Li2BaGeO4 (I-42m)

The starting structure is a calculated one, made by putting other elements into a structure from the Materials Project or the Crystallography Open Database and relaxing it with the learned potential PET-OMat.

Our DFT code relaxed the cell in r2SCAN, with our DFT code's soft PAW datasets, plane waves to 500 eV, Gaussian smearing of 0.02 eV. That geometry also served for the hybrid HSE06 (our DFT code). A copy was also relaxed with PBEsol (our DFT code).

Computing times, on virtual CPUs of a shared AMD EPYC server
Method | k-points | One run
r2SCAN (our DFT code) | 7×7×7 | 40 s on 1 CPU
PBEsol (our DFT code) | 7×7×7 | 25 s on 1 CPU
r2SCAN (our DFT code, second run) | 7×7×7 | 37 s on 1 CPU
TASK (VASP) | 7×7×7 | not given
DD-r2SCANH (VASP) | 4×4×4 | not given
HSE06 (our DFT code) | 4×4×4 | 38 s on 1 CPU
RPA@r2SCAN (VASP) | n/a | not given
HSE06+BSE (VASP) | 6×6×6 | not given
One run is the wall time to compute the 8-atom cell from scratch, at fixed geometry with those k-points, plus any analysis of its bands, orbitals and charges, which differs between methods. One run of DD-r2SCANH (VASP) leaves out the run for its permittivity. The time of a method with +BSE in its name includes its semilocal bands and screening, but not the run whose gap it borrows. The RPA's time for a cell covers about twenty starts of its program, on the primitive cell and several k-meshes, which count as one run.

Band gap (eV): r2SCAN gives 4.61, HSE06 gives 5.67, PBEsol gives 3.87
Formation energy (eV/atom): r2SCAN gives −2.371, PBEsol gives −2.250
Volume per atom (Å³): r2SCAN gives 12.99, PBEsol gives 12.81
Mean static permittivity: r2SCAN gives 10.2, PBEsol gives 10.4
Bulk modulus (GPa): PBEsol gives 83
Harmonic-mean electron mass (m_e): r2SCAN gives 0.469, PBEsol gives 0.455

In r2SCAN the gap is nearly direct; the valence edge is mainly O p. The hybrid DD-r2SCANH in the program VASP disagrees on the band gap, giving 7.35 eV. Excitons were added by the Bethe-Salpeter equation (HSE06+BSE, in VASP), on PBEsol bands moved rigidly to the gap of HSE06. In tests, such excitons' binding energies lay up to 35% above those of published calculations. The ions are held still. In a polar crystal their screening weakens the real binding, at times severalfold if it is well under 1 eV. The equation's k-mesh and limited bands can put its refractive index 5% off, or 10% near the absorption edge. HSE06's gap is often 1 to 3 eV too narrow in a wide-gap crystal, and about 1 eV in a thin film, which puts the excitons too low by as much, and an index up to 15% too high. In HSE06+BSE, the lowest direct exciton's binding energy is 0.61 eV, the lowest bright exciton's energy is 5.10 eV and the mean refractive index at 589 nm is 1.90. The binding energy counts from the smallest direct gap, and that exciton is bright. The cohesive energies that follow leave out zero-point motion and spin-orbit coupling. Auxiliary-field quantum Monte Carlo (AFQMC, in our DFT code with VASP) gives a cohesive energy of 4.95 ± 0.07 eV/atom at the r2SCAN geometry, while PBEsol gives 5.14, r2SCAN gives 4.90, Hartree-Fock gives 3.13 and the RPA on Hartree-Fock's orbitals gives 4.56.

At 0 K, r2SCAN finds no imaginary vibration at the zone centre. The RPA's numerical error is about 5 meV per atom in a crystal with a clear gap and 15 in one without, or at times three times that, so it doesn't resolve smaller differences. In RPA@r2SCAN (VASP), at the r2SCAN geometry, this crystal's formation energy from the elements is −2.435 eV/atom.

data_Li2BaGeO4
_symmetry_space_group_name_H-M 'I-42m'
_symmetry_Int_Tables_number 121
_cell_length_a 5.392
_cell_length_b 5.392
_cell_length_c 7.15
_cell_angle_alpha 90
_cell_angle_beta 90
_cell_angle_gamma 90
loop_
_atom_site_label
_atom_site_fract_x
_atom_site_fract_y
_atom_site_fract_z
Li1 0 0.5 0.25
O1 0.1861 0.1861 0.3521
Ge1 0 0 0.5
Ba1 0 0 0

Ba has 8 O at 2.62 to 2.89 Å; Li has 4 O at 2.10 Å; Ge has 4 O at 1.77 Å.